Relaxed structures: C

A uniaxial stress strained pure C along [11-20]. Positive strain is tensile. The atoms and the rest of the lattice relaxed, so that the only stress is the imposed one.

C (R-3m), -0.5% uniaxial strain along [11-20], relaxed in r2SCAN+rVV10 (VASP):
{"group": "C2/m", "cell": {"a": 4.26, "b": 2.445, "c": 3.625, "beta": 112.86}, "sites": [["C", "4i", 0.1665, 0, 0.5]]}

C (R-3m), -0.5% uniaxial strain along [11-20], relaxed in rev-vdW-DF2 (VASP):
{"group": "C2/m", "cell": {"a": 4.274, "b": 2.453, "c": 3.612, "beta": 113.05}, "sites": [["C", "4i", 0.1665, 0, 0.4999]]}

C (R-3m), -0.5% uniaxial strain along [11-20], relaxed in LDA (GPAW):
{"group": "C2/m", "cell": {"a": 4.236, "b": 2.431, "c": 3.525, "beta": 113.42}, "sites": [["C", "4i", 0.1664, 0, 0.4998]]}

C (R-3m), +0.5% uniaxial strain along [11-20], relaxed in r2SCAN+rVV10 (VASP):
{"group": "C2/m", "cell": {"a": 4.253, "b": 2.47, "c": 3.635, "beta": 113.11}, "sites": [["C", "4i", 0.1668, 0, 0.5]]}

C (R-3m), +0.5% uniaxial strain along [11-20], relaxed in rev-vdW-DF2 (VASP):
{"group": "C2/m", "cell": {"a": 4.267, "b": 2.478, "c": 3.621, "beta": 113.29}, "sites": [["C", "4i", 0.1668, 0, 0.4998]]}

C (R-3m), +0.5% uniaxial strain along [11-20], relaxed in LDA (GPAW):
{"group": "C2/m", "cell": {"a": 4.228, "b": 2.456, "c": 3.535, "beta": 113.7}, "sites": [["C", "4i", 0.1668, 0, 0.4998]]}

C (R-3m), +1% uniaxial strain along [11-20], relaxed in r2SCAN+rVV10 (VASP):
{"group": "C2/m", "cell": {"a": 4.249, "b": 2.482, "c": 3.64, "beta": 113.25}, "sites": [["C", "4i", 0.1669, 0, 0.5]]}

C (R-3m), +1% uniaxial strain along [11-20], relaxed in rev-vdW-DF2 (VASP):
{"group": "C2/m", "cell": {"a": 4.263, "b": 2.49, "c": 3.626, "beta": 113.42}, "sites": [["C", "4i", 0.1669, 0, 0.4998]]}

C (R-3m), +1% uniaxial strain along [11-20], relaxed in LDA (GPAW):
{"group": "C2/m", "cell": {"a": 4.224, "b": 2.468, "c": 3.54, "beta": 113.88}, "sites": [["C", "4i", 0.1669, 0, 0.4998]]}

C (R-3m), +1% uniaxial strain along [11-20], other dimensions held, relaxed in r2SCAN+rVV10 (VASP):
{"group": "C2/m", "cell": {"a": 4.256, "b": 2.482, "c": 3.631, "beta": 113.0}, "sites": [["C", "4i", 0.1669, 0, 0.5]]}

C (R-3m), +1% uniaxial strain along [11-20], other dimensions held, relaxed in rev-vdW-DF2 (VASP):
{"group": "C2/m", "cell": {"a": 4.271, "b": 2.49, "c": 3.617, "beta": 113.18}, "sites": [["C", "4i", 0.1668, 0, 0.4998]]}

C (R-3m), +1% uniaxial strain along [11-20], other dimensions held, relaxed in LDA (GPAW):
{"group": "C2/m", "cell": {"a": 4.232, "b": 2.468, "c": 3.53, "beta": 113.55}, "sites": [["C", "4i", 0.1669, 0, 0.4998]]}
